Computed properties of AgNaSn2Cl6 (R3)

This crystal was modelled from KNaSn2Cl6 (R3) by replacing K by Ag.

We optimised the atoms and lattice with plane-wave r2SCAN in our DFT code, keeping the symmetry. We then ran the hybrid HSE06 (VASP) on the result. For comparison we relaxed it with PBEsol (our DFT code) and the machine-learned potential PET-MAD-S 1.6.

Computing times, on virtual CPUs of a shared AMD EPYC server
Method | k-points | One run
r2SCAN (our DFT code) | 5×5×5 | 95 s on 1 CPU
PBEsol (our DFT code) | 5×5×5 | 42 s on 1 CPU
rSCAN (VASP) | 5×5×5 | not given
B3PW91 (VASP) | 3×3×3 | not given
HSE06 (VASP) | 3×3×3 | not given
PET-MAD-S 1.6 | n/a | under 1 s on 1 CPU
One run is the wall time to compute the 10-atom cell from scratch, at fixed geometry with those k-points, plus any analysis of its bands, orbitals and charges, which differs between methods.

The crystal is trigonal (R3). Its primitive cell in extended XYZ format, in Å:
10
Lattice="3.6769 2.1229 6.3087 -3.6769 2.1229 6.3087 0 -4.2457 6.3087" pbc="T T T"
Na 0 0 9.768
Cl -2.017 -0.313 11.77
Cl 0.737 1.904 11.77
Cl 1.28 -1.59 11.77
Cl 2.394 0.53 8.568
Cl -0.738 -2.338 8.568
Cl -1.656 1.808 8.568
Ag 0 0 0.162
Sn 0 0 13.403
Sn 0 0 3.853

Na has 6 Cl at 2.73 to 2.86 Å; Ag has 6 Cl at 2.65 to 2.93 Å; Sn has 3 Cl at 2.59 to 2.61 Å.

Property | r2SCAN | HSE06 | PBEsol | PET-MAD-S 1.6
Band gap (eV) | 3.76 | 4.30 | 2.82 | n/a
Formation energy (eV/atom) | −1.223 | n/a | −1.082 | −1.230
Volume per atom (Å³) | 29.55 | n/a | 27.37 | 29.43
Mean static permittivity | 8.3 | n/a | 18.0 | n/a
Bulk modulus (GPa) | n/a | n/a | 18 | 10
Harmonic-mean electron mass (m_e) | 1.115 | n/a | 0.937 | n/a
Harmonic-mean hole mass (m_e) | 5.93 | n/a | 1.59 | n/a
Mean electronic permittivity | 3.34 | n/a | 4.16 | n/a
Shear modulus (GPa) | n/a | n/a | 3 | 3

In r2SCAN the gap is indirect; the valence edge is mainly Cl p and Sn s; the conduction edge is mainly Sn p.

At 0 K, r2SCAN finds no imaginary vibration at the zone centre.